Relaxed structures: MoP

In MoP, one Mo atom in 18 was replaced by Ge or As. All runs used one cell of 36 atoms, in which the atoms and the lattice relaxed.

Ge substituting for Mo in MoP (P3m1), 1 in 18, relaxed in r2SCAN:
{"group": "R3m", "cell": {"a": 9.769, "c": 19.119}, "sites": [["Ge", "3a", 0, 0, 0.8326], ["Mo", "3a", 0, 0, 0.1658], ["Mo", "3a", 0, 0, 0.334], ["Mo", "3a", 0, 0, 0.5008], ["Mo", "3a", 0, 0, 0.6663], ["Mo", "3a", 0, 0, 0.9998], ["Mo", "18c", 0.0004, 0.3309, 0.3334], ["Mo", "18c", 0.0034, 0.3335, 0.1667], ["P", "9b", 0.105, 0.5525, 0.586], ["P", "9b", 0.1056, 0.5528, 0.4139], ["P", "9b", 0.1092, 0.5546, 0.2497], ["P", "9b", 0.1099, 0.2198, 0.2499], ["P", "9b", 0.1108, 0.5554, 0.7492], ["P", "9b", 0.111, 0.222, 0.418]]}

Ge substituting for Mo in MoP (P3m1), 1 in 18, relaxed in PBEsol:
{"group": "R3m", "cell": {"a": 9.677, "c": 19.078}, "sites": [["Ge", "3a", 0, 0, 0.8328], ["Mo", "3a", 0, 0, 0.1659], ["Mo", "3a", 0, 0, 0.334], ["Mo", "3a", 0, 0, 0.5007], ["Mo", "3a", 0, 0, 0.6664], ["Mo", "3a", 0, 0, 0.9997], ["Mo", "18c", 0.0004, 0.3312, 0.3334], ["Mo", "18c", 0.0034, 0.3335, 0.1667], ["P", "9b", 0.1055, 0.5527, 0.5855], ["P", "9b", 0.1061, 0.553, 0.4143], ["P", "9b", 0.1093, 0.5547, 0.2498], ["P", "9b", 0.11, 0.2199, 0.25], ["P", "9b", 0.111, 0.5555, 0.7491], ["P", "9b", 0.1111, 0.2222, 0.4179]]}

Ge substituting for Mo in MoP (P3m1), 1 in 18, relaxed in HSE06:
{"group": "R3m", "cell": {"a": 9.672, "c": 19.061}, "sites": [["Ge", "3a", 0, 0, 0.8334], ["Mo", "3a", 0, 0, 0.1656], ["Mo", "3a", 0, 0, 0.334], ["Mo", "3a", 0, 0, 0.5008], ["Mo", "3a", 0, 0, 0.6665], ["Mo", "3a", 0, 0, 0.9994], ["Mo", "18c", 0.0007, 0.3309, 0.3334], ["Mo", "18c", 0.0033, 0.3334, 0.1667], ["P", "9b", 0.1039, 0.5519, 0.5862], ["P", "9b", 0.1056, 0.5528, 0.4139], ["P", "9b", 0.109, 0.5545, 0.2496], ["P", "9b", 0.1097, 0.2194, 0.2498], ["P", "9b", 0.1108, 0.5554, 0.7489], ["P", "9b", 0.111, 0.222, 0.4182]]}

As substituting for Mo in MoP (P3m1), 1 in 18, relaxed in r2SCAN:
{"group": "R3m", "cell": {"a": 9.775, "c": 19.117}, "sites": [["As", "3a", 0, 0, 0.8162], ["Mo", "3a", 0, 0, 0.1661], ["Mo", "3a", 0, 0, 0.3345], ["Mo", "3a", 0, 0, 0.501], ["Mo", "3a", 0, 0, 0.6672], ["Mo", "3a", 0, 0, 0.9995], ["Mo", "18c", 0.0037, 0.3369, 0.0004], ["Mo", "18c", 0.0039, 0.3336, 0.1675], ["P", "9b", 0.098, 0.549, 0.4144], ["P", "9b", 0.1079, 0.554, 0.5861], ["P", "9b", 0.1096, 0.2192, 0.2501], ["P", "9b", 0.1102, 0.5551, 0.2505], ["P", "9b", 0.1103, 0.5551, 0.7497], ["P", "9b", 0.1107, 0.2215, 0.4186]]}

As substituting for Mo in MoP (P3m1), 1 in 18, relaxed in PBEsol:
{"group": "R3m", "cell": {"a": 9.682, "c": 19.061}, "sites": [["As", "3a", 0, 0, 0.4879], ["Mo", "3a", 0, 0, 0.0011], ["Mo", "3a", 0, 0, 0.1677], ["Mo", "3a", 0, 0, 0.3343], ["Mo", "3a", 0, 0, 0.6662], ["Mo", "3a", 0, 0, 0.8327], ["Mo", "18c", 0.0033, 0.3364, 0.6669], ["Mo", "18c", 0.0035, 0.3336, 0.8339], ["P", "9b", 0.0994, 0.5497, 0.0812], ["P", "9b", 0.1083, 0.5541, 0.252], ["P", "9b", 0.1097, 0.2195, 0.9168], ["P", "9b", 0.1103, 0.5552, 0.9172], ["P", "9b", 0.1105, 0.5553, 0.4163], ["P", "9b", 0.1108, 0.2216, 0.085]]}

As substituting for Mo in MoP (P3m1), 1 in 18, relaxed in HSE06:
{"group": "R3m", "cell": {"a": 9.676, "c": 19.048}, "sites": [["As", "3a", 0, 0, 0.8178], ["Mo", "3a", 0, 0, 0.1659], ["Mo", "3a", 0, 0, 0.3345], ["Mo", "3a", 0, 0, 0.5012], ["Mo", "3a", 0, 0, 0.6678], ["Mo", "3a", 0, 0, 0.9992], ["Mo", "18c", 0.0037, 0.3369, 0.0003], ["Mo", "18c", 0.0038, 0.3339, 0.1674], ["P", "9b", 0.0974, 0.5487, 0.4144], ["P", "9b", 0.1078, 0.5539, 0.5859], ["P", "9b", 0.1095, 0.2191, 0.25], ["P", "9b", 0.1102, 0.5551, 0.7495], ["P", "9b", 0.1103, 0.5552, 0.2507], ["P", "9b", 0.1107, 0.2214, 0.4186]]}
